Crystal record: MnFeS2 (P-4m2)

The starting structure is a calculated one from the Alexandria database (agm005770221).

We optimised the atoms and lattice with plane-wave rev-vdW-DF2 in VASP, keeping the symmetry. We then ran rev-vdW-DF2+SOC (VASP) on the result. For comparison we relaxed it with LDA (GPAW).

Computing times, on virtual CPUs of a shared Intel Xeon server
Method | k-points | One run
rev-vdW-DF2 (VASP) | 10×10×7 | not given
rev-vdW-DF2+SOC (VASP) | 10×10×7 | not given
LDA (GPAW) | 10×10×7 | 57 s on 8 CPUs
TM (VASP) | 10×10×7 | not given
HSEsol (VASP) | 5×5×4 | not given
PBEsol+DMFT (w2dynamics) | 14×14×10 | not given
One run is the wall time to compute the 4-atom cell from scratch, at fixed geometry with those k-points, plus any analysis of its bands, orbitals and charges, which differs between methods. DMFT's k-points and times are for primitive cells, which can have fewer atoms, and one run covers its bands and all the iterations of its loop.

The Fermi velocity is from interpolated bands, which at times puts it 10 to 20% too low. The density of states is a broadened average over interpolated bands, and can be 20% or more from the value at the Fermi level itself. The spins were started parallel, and another order may lie lower. A review of the runs doubts the spin moment per atom and density of states from rev-vdW-DF2+SOC (VASP), as the run may have ended in a false, metastable or unconverged electronic or spin state.

The crystal is tetragonal (P-4m2). Its primitive cell in POSCAR format:
MnFeS2
1.0
-3.6594 0 0
0 -3.6594 0
0 0 5.0716
S Mn Fe
2 1 1
Direct
0 0.5 0.2517
0.5 0 0.7483
0 0 0
0.5 0.5 0

Property | Method and value
Spin moment per atom (μB) | rev-vdW-DF2+SOC gives 0.22, LDA gives 0.12
Density of states at E_F (states/eV per atom) | rev-vdW-DF2+SOC gives 1.20, LDA gives 1.10
Mean Fermi velocity (10⁵ m/s) | LDA gives 2.2

r2SCAN+rVV10 in the program VASP has no result, as it relaxes the parent to another structure. The hybrid HSE06+D3(BJ) in the program VASP has no result, as it failed a test of convergence. Dynamical mean-field theory (PBEsol+DMFT in w2dynamics; U = 6.6 eV and J = 0.82 eV on Fe d; U = 6 eV and J = 0.76 eV on Mn d; a static U of 3 eV on S p) describes the paramagnet at 600 K. Such results depend on U and J, and some true Mott insulators stay metals. The paramagnet is a metal whose quasiparticles are damped, so its mass enhancement is rough. It has a mass enhancement of 3.5 and unscreened d moments of up to 1.9 μB.

At 0 K, rev-vdW-DF2 finds no imaginary vibration at the zone centre.